Relaxed structures: NaHClBr

In NaHClBr, one Br atom in 9 was replaced by S or Te. All runs used one cell of 36 atoms, in which the atoms and the lattice relaxed.

NaHClBr (Cm), relaxed in PBEsol (VASP):
{"group": "Cm", "cell": {"a": 7.63, "b": 4.41, "c": 6.601, "beta": 112.78}, "sites": [["Br", "2a", 0.4102, 0, 0.2262], ["Cl", "2a", 0.0886, 0.5, 0.7642], ["H", "2a", 0.0088, 0.5, 0.5236], ["Na", "2a", 0.499, 0.5, 0.9939]]}

S substituting for Br in NaHClBr (Cm), 1 in 9, spin-polarized, relaxed in PBEsol (VASP):
36
Lattice="1.3782 6.2062 6.1972 1.3782 -6.2062 6.1972 10.3912 0 -5.604" pbc="T T T"
Br 5.289 0 -1.229
Br 9.239 -2.037 -0.953
Br 9.239 2.037 -0.953
Na 0.292 0 0.001
Na 3.818 -2.035 0.266
Na 3.818 2.035 0.266
Na 7.868 -4.147 0.428
Na 7.696 0 0.391
Na 7.868 4.147 0.428
Na 11.548 -1.947 0.786
Na 11.548 1.947 0.786
Cl 2.504 0 1.438
Cl 6.389 -2.106 1.778
Cl 6.389 2.106 1.778
Cl 10.405 -4.214 1.971
Cl 10.405 4.214 1.971
Cl 10.119 0 2.117
H 6.561 -2.106 3.232
H 6.561 2.106 3.232
H 10.506 -4.194 3.423
H 10.506 4.194 3.423
H 2.709 0 3.603
H 10.46 0 3.581
Br 2.862 -3.497 4.724
Br 2.862 3.497 4.724
Br 6.795 -2.142 5.028
S 2.896 0 4.977
Br 6.795 2.142 5.028
Br 10.866 0 5.285
Na 5.421 0 6.325
Cl 3.798 -1.962 7.753
Cl 3.798 1.962 7.753
Cl 7.846 0 7.918
H 3.969 -2.277 9.147
H 3.969 2.277 9.147
H 7.952 0 9.411

Te substituting for Br in NaHClBr (Cm), 1 in 9, spin-polarized, relaxed in PBEsol (VASP):
36
Lattice="1.3678 6.3117 6.2271 1.3678 -6.3117 6.2271 10.4992 0 -5.6702" pbc="T T T"
Br 5.416 0 -1.206
Br 9.299 -2.074 -0.935
Br 9.299 2.074 -0.935
Na 7.92 -4.188 0.432
Na 7.824 0 0.445
Na 7.92 4.188 0.432
Na 11.612 -2.07 0.827
Na 11.612 2.07 0.827
Cl 2.509 0 1.196
Cl 6.446 -2.115 1.802
Cl 6.446 2.115 1.802
Cl 10.46 -4.316 2.009
Cl 10.46 4.316 2.009
Cl 10.259 0 2.11
H 6.61 -2.119 3.238
H 2.706 0 3.154
H 6.61 2.119 3.238
H 10.556 -4.283 3.457
H 10.556 4.283 3.457
H 10.508 0 3.592
Br 2.722 -3.736 4.76
Br 2.722 3.736 4.76
Te 2.987 0 4.864
Br 6.833 -2.179 5.072
Br 6.833 2.179 5.072
Br 10.825 0 5.318
Na 5.186 -4.221 6.346
Na 5.186 4.221 6.346
Na 5.651 0 6.533
Cl 3.853 -2.02 7.757
Cl 3.853 2.02 7.757
Cl 8.035 0 8.001
H 3.945 -2.273 9.175
H 3.945 2.273 9.175
H 8.107 0 9.523
Na 2.947 0 12.334
